Relaxed structures: Ni3Cu6Sn2Bi

In Ni3Cu6Sn2Bi, every Cu atom was replaced by Pd, Ag or Au. Each began in the structure of Ni3Cu6Sn2Bi, and the atoms and the lattice relaxed within its symmetry.

Ni3Cu6Sn2Bi (P3m1), unstable to distortion according to a learned potential, relaxed in PBEsol:
{"group": "P3m1", "cell": {"a": 4.229, "c": 10.756}, "sites": [["Bi", "1a", 0, 0, 0.0067], ["Cu", "1a", 0, 0, 0.2614], ["Cu", "1a", 0, 0, 0.7473], ["Cu", "1b", "1/3", "2/3", 0.1763], ["Cu", "1b", "1/3", "2/3", 0.8851], ["Cu", "1c", "2/3", "1/3", 0.5852], ["Cu", "1c", "2/3", "1/3", 0.8251], ["Ni", "1a", 0, 0, 0.5036], ["Ni", "1b", "1/3", "2/3", 0.4085], ["Ni", "1c", "2/3", "1/3", 0.1094], ["Sn", "1b", "1/3", "2/3", 0.6448], ["Sn", "1c", "2/3", "1/3", 0.3467]]}

Ni3Cu6Sn2Bi (P3m1), unstable to distortion according to a learned potential, relaxed in HSE03:
{"group": "P3m1", "cell": {"a": 4.3, "c": 10.691}, "sites": [["Bi", "1a", 0, 0, 0.0077], ["Cu", "1a", 0, 0, 0.2626], ["Cu", "1a", 0, 0, 0.7468], ["Cu", "1b", "1/3", "2/3", 0.1688], ["Cu", "1b", "1/3", "2/3", 0.8889], ["Cu", "1c", "2/3", "1/3", 0.5917], ["Cu", "1c", "2/3", "1/3", 0.8344], ["Ni", "1a", 0, 0, 0.5043], ["Ni", "1b", "1/3", "2/3", 0.403], ["Ni", "1c", "2/3", "1/3", 0.1031], ["Sn", "1b", "1/3", "2/3", 0.6406], ["Sn", "1c", "2/3", "1/3", 0.3479]]}

Ni3Cu6Sn2Bi (P3m1), unstable to distortion according to a learned potential, relaxed in HSE06:
{"group": "P3m1", "cell": {"a": 4.298, "c": 10.656}, "sites": [["Bi", "1a", 0, 0, 0.0074], ["Cu", "1a", 0, 0, 0.2623], ["Cu", "1a", 0, 0, 0.747], ["Cu", "1b", "1/3", "2/3", 0.1669], ["Cu", "1b", "1/3", "2/3", 0.8886], ["Cu", "1c", "2/3", "1/3", 0.5939], ["Cu", "1c", "2/3", "1/3", 0.8366], ["Ni", "1a", 0, 0, 0.5045], ["Ni", "1b", "1/3", "2/3", 0.4013], ["Ni", "1c", "2/3", "1/3", 0.1032], ["Sn", "1b", "1/3", "2/3", 0.6392], ["Sn", "1c", "2/3", "1/3", 0.3491]]}

Ni3Pd6Sn2Bi (P3m1), unstable to distortion according to a learned potential, relaxed in PBEsol:
{"group": "P3m1", "cell": {"a": 4.399, "c": 10.843}, "sites": [["Bi", "1a", 0, 0, 0.0101], ["Ni", "1a", 0, 0, 0.499], ["Ni", "1b", "1/3", "2/3", 0.4228], ["Ni", "1c", "2/3", "1/3", 0.0855], ["Pd", "1a", 0, 0, 0.2692], ["Pd", "1a", 0, 0, 0.7375], ["Pd", "1b", "1/3", "2/3", 0.1735], ["Pd", "1b", "1/3", "2/3", 0.9125], ["Pd", "1c", "2/3", "1/3", 0.5709], ["Pd", "1c", "2/3", "1/3", 0.8295], ["Sn", "1b", "1/3", "2/3", 0.6587], ["Sn", "1c", "2/3", "1/3", 0.3307]]}

Ni3Pd6Sn2Bi (P3m1), unstable to distortion according to a learned potential, relaxed in HSE03:
{"group": "P3m1", "cell": {"a": 4.417, "c": 10.923}, "sites": [["Bi", "1a", 0, 0, 0.0109], ["Ni", "1a", 0, 0, 0.4984], ["Ni", "1b", "1/3", "2/3", 0.4249], ["Ni", "1c", "2/3", "1/3", 0.0847], ["Pd", "1a", 0, 0, 0.2688], ["Pd", "1a", 0, 0, 0.7363], ["Pd", "1b", "1/3", "2/3", 0.1744], ["Pd", "1b", "1/3", "2/3", 0.9135], ["Pd", "1c", "2/3", "1/3", 0.5701], ["Pd", "1c", "2/3", "1/3", 0.8287], ["Sn", "1b", "1/3", "2/3", 0.6588], ["Sn", "1c", "2/3", "1/3", 0.3305]]}

Ni3Pd6Sn2Bi (P3m1), unstable to distortion according to a learned potential, relaxed in HSE06:
{"group": "P3m1", "cell": {"a": 4.412, "c": 10.913}, "sites": [["Bi", "1a", 0, 0, 0.0111], ["Ni", "1a", 0, 0, 0.4984], ["Ni", "1b", "1/3", "2/3", 0.4251], ["Ni", "1c", "2/3", "1/3", 0.0842], ["Pd", "1a", 0, 0, 0.2688], ["Pd", "1a", 0, 0, 0.7365], ["Pd", "1b", "1/3", "2/3", 0.1744], ["Pd", "1b", "1/3", "2/3", 0.9137], ["Pd", "1c", "2/3", "1/3", 0.57], ["Pd", "1c", "2/3", "1/3", 0.8286], ["Sn", "1b", "1/3", "2/3", 0.6588], ["Sn", "1c", "2/3", "1/3", 0.3303]]}

Ni3Ag6Sn2Bi (P3m1), unstable to distortion according to a learned potential, relaxed in PBEsol:
{"group": "P3m1", "cell": {"a": 4.458, "c": 11.861}, "sites": [["Ag", "1a", 0, 0, 0.2652], ["Ag", "1a", 0, 0, 0.7378], ["Ag", "1b", "1/3", "2/3", 0.1539], ["Ag", "1b", "1/3", "2/3", 0.8177], ["Ag", "1c", "2/3", "1/3", 0.6587], ["Ag", "1c", "2/3", "1/3", 0.9012], ["Bi", "1a", 0, 0, 0.0189], ["Ni", "1a", 0, 0, 0.4951], ["Ni", "1b", "1/3", "2/3", 0.3694], ["Ni", "1c", "2/3", "1/3", 0.1367], ["Sn", "1b", "1/3", "2/3", 0.5736], ["Sn", "1c", "2/3", "1/3", 0.3717]]}

Ni3Ag6Sn2Bi (P3m1), unstable to distortion according to a learned potential, relaxed in HSE03:
{"group": "P3m1", "cell": {"a": 4.531, "c": 11.84}, "sites": [["Ag", "1a", 0, 0, 0.267], ["Ag", "1a", 0, 0, 0.7382], ["Ag", "1b", "1/3", "2/3", 0.1461], ["Ag", "1b", "1/3", "2/3", 0.8185], ["Ag", "1c", "2/3", "1/3", 0.6564], ["Ag", "1c", "2/3", "1/3", 0.9052], ["Bi", "1a", 0, 0, 0.02], ["Ni", "1a", 0, 0, 0.4979], ["Ni", "1b", "1/3", "2/3", 0.3659], ["Ni", "1c", "2/3", "1/3", 0.1419], ["Sn", "1b", "1/3", "2/3", 0.5702], ["Sn", "1c", "2/3", "1/3", 0.3727]]}

Ni3Ag6Sn2Bi (P3m1), unstable to distortion according to a learned potential, relaxed in HSE06:
{"group": "P3m1", "cell": {"a": 4.529, "c": 11.8}, "sites": [["Ag", "1a", 0, 0, 0.2672], ["Ag", "1a", 0, 0, 0.7388], ["Ag", "1b", "1/3", "2/3", 0.1447], ["Ag", "1b", "1/3", "2/3", 0.8186], ["Ag", "1c", "2/3", "1/3", 0.656], ["Ag", "1c", "2/3", "1/3", 0.9054], ["Bi", "1a", 0, 0, 0.0196], ["Ni", "1a", 0, 0, 0.4986], ["Ni", "1b", "1/3", "2/3", 0.3652], ["Ni", "1c", "2/3", "1/3", 0.1428], ["Sn", "1b", "1/3", "2/3", 0.5698], ["Sn", "1c", "2/3", "1/3", 0.3733]]}

Ni3Au6Sn2Bi (P3m1), unstable to distortion according to a learned potential, relaxed in PBEsol:
{"group": "P3m1", "cell": {"a": 4.306, "c": 13.442}, "sites": [["Au", "1a", 0, 0, 0.2591], ["Au", "1a", 0, 0, 0.7398], ["Au", "1b", "1/3", "2/3", 0.1475], ["Au", "1b", "1/3", "2/3", 0.9135], ["Au", "1c", "2/3", "1/3", 0.6317], ["Au", "1c", "2/3", "1/3", 0.8345], ["Bi", "1a", 0, 0, 0.0254], ["Ni", "1a", 0, 0, 0.4563], ["Ni", "1b", "1/3", "2/3", 0.3552], ["Ni", "1c", "2/3", "1/3", 0.198], ["Sn", "1b", "1/3", "2/3", 0.5508], ["Sn", "1c", "2/3", "1/3", 0.3882]]}

Ni3Au6Sn2Bi (P3m1), unstable to distortion according to a learned potential, relaxed in HSE03:
{"group": "P3m1", "cell": {"a": 4.351, "c": 13.453}, "sites": [["Au", "1a", 0, 0, 0.2616], ["Au", "1a", 0, 0, 0.7363], ["Au", "1b", "1/3", "2/3", 0.1475], ["Au", "1b", "1/3", "2/3", 0.9151], ["Au", "1c", "2/3", "1/3", 0.6281], ["Au", "1c", "2/3", "1/3", 0.8334], ["Bi", "1a", 0, 0, 0.0275], ["Ni", "1a", 0, 0, 0.4622], ["Ni", "1b", "1/3", "2/3", 0.357], ["Ni", "1c", "2/3", "1/3", 0.1969], ["Sn", "1b", "1/3", "2/3", 0.5489], ["Sn", "1c", "2/3", "1/3", 0.3855]]}

Ni3Au6Sn2Bi (P3m1), unstable to distortion according to a learned potential, relaxed in HSE06:
{"group": "P3m1", "cell": {"a": 4.354, "c": 13.361}, "sites": [["Au", "1a", 0, 0, 0.2621], ["Au", "1a", 0, 0, 0.7355], ["Au", "1b", "1/3", "2/3", 0.1476], ["Au", "1b", "1/3", "2/3", 0.9146], ["Au", "1c", "2/3", "1/3", 0.6269], ["Au", "1c", "2/3", "1/3", 0.8333], ["Bi", "1a", 0, 0, 0.0272], ["Ni", "1a", 0, 0, 0.4641], ["Ni", "1b", "1/3", "2/3", 0.3574], ["Ni", "1c", "2/3", "1/3", 0.1962], ["Sn", "1b", "1/3", "2/3", 0.5497], ["Sn", "1c", "2/3", "1/3", 0.3855]]}

Ni3Ag6Sn2Bi (P3m1), held on the lattice of Ni3Cu6Sn2Bi, relaxed in r2SCAN:
{"group": "P3m1", "cell": {"a": 4.235, "c": 10.9}, "sites": [["Ag", "1a", 0, 0, 0.2674], ["Ag", "1a", 0, 0, 0.7406], ["Ag", "1b", "1/3", "2/3", 0.1705], ["Ag", "1b", "1/3", "2/3", 0.9042], ["Ag", "1c", "2/3", "1/3", 0.5782], ["Ag", "1c", "2/3", "1/3", 0.8331], ["Bi", "1a", 0, 0, 0.0164], ["Ni", "1a", 0, 0, 0.4974], ["Ni", "1b", "1/3", "2/3", 0.413], ["Ni", "1c", "2/3", "1/3", 0.0943], ["Sn", "1b", "1/3", "2/3", 0.6409], ["Sn", "1c", "2/3", "1/3", 0.344]]}

Ni3Ag6Sn2Bi (P3m1), held on the lattice of Ni3Cu6Sn2Bi, relaxed in PBEsol:
{"group": "P3m1", "cell": {"a": 4.229, "c": 10.756}, "sites": [["Ag", "1a", 0, 0, 0.2674], ["Ag", "1a", 0, 0, 0.7413], ["Ag", "1b", "1/3", "2/3", 0.1695], ["Ag", "1b", "1/3", "2/3", 0.9049], ["Ag", "1c", "2/3", "1/3", 0.5785], ["Ag", "1c", "2/3", "1/3", 0.834], ["Bi", "1a", 0, 0, 0.0153], ["Ni", "1a", 0, 0, 0.4984], ["Ni", "1b", "1/3", "2/3", 0.4125], ["Ni", "1c", "2/3", "1/3", 0.0935], ["Sn", "1b", "1/3", "2/3", 0.6424], ["Sn", "1c", "2/3", "1/3", 0.3423]]}

Ni3Ag6Sn2Bi (P3m1), held on the lattice of Ni3Cu6Sn2Bi, relaxed in HSE03:
{"group": "P3m1", "cell": {"a": 4.3, "c": 10.689}, "sites": [["Ag", "1a", 0, 0, 0.2683], ["Ag", "1a", 0, 0, 0.7429], ["Ag", "1b", "1/3", "2/3", 0.1676], ["Ag", "1b", "1/3", "2/3", 0.9032], ["Ag", "1c", "2/3", "1/3", 0.5815], ["Ag", "1c", "2/3", "1/3", 0.8368], ["Bi", "1a", 0, 0, 0.0155], ["Ni", "1a", 0, 0, 0.5009], ["Ni", "1b", "1/3", "2/3", 0.4094], ["Ni", "1c", "2/3", "1/3", 0.0929], ["Sn", "1b", "1/3", "2/3", 0.6384], ["Sn", "1c", "2/3", "1/3", 0.3426]]}

Ni3Ag6Sn2Bi (P3m1), held on the lattice of Ni3Cu6Sn2Bi, relaxed in HSE06:
{"group": "P3m1", "cell": {"a": 4.298, "c": 10.657}, "sites": [["Ag", "1a", 0, 0, 0.2682], ["Ag", "1a", 0, 0, 0.7432], ["Ag", "1b", "1/3", "2/3", 0.1671], ["Ag", "1b", "1/3", "2/3", 0.903], ["Ag", "1c", "2/3", "1/3", 0.582], ["Ag", "1c", "2/3", "1/3", 0.8372], ["Bi", "1a", 0, 0, 0.0154], ["Ni", "1a", 0, 0, 0.5012], ["Ni", "1b", "1/3", "2/3", 0.4089], ["Ni", "1c", "2/3", "1/3", 0.0929], ["Sn", "1b", "1/3", "2/3", 0.638], ["Sn", "1c", "2/3", "1/3", 0.3428]]}
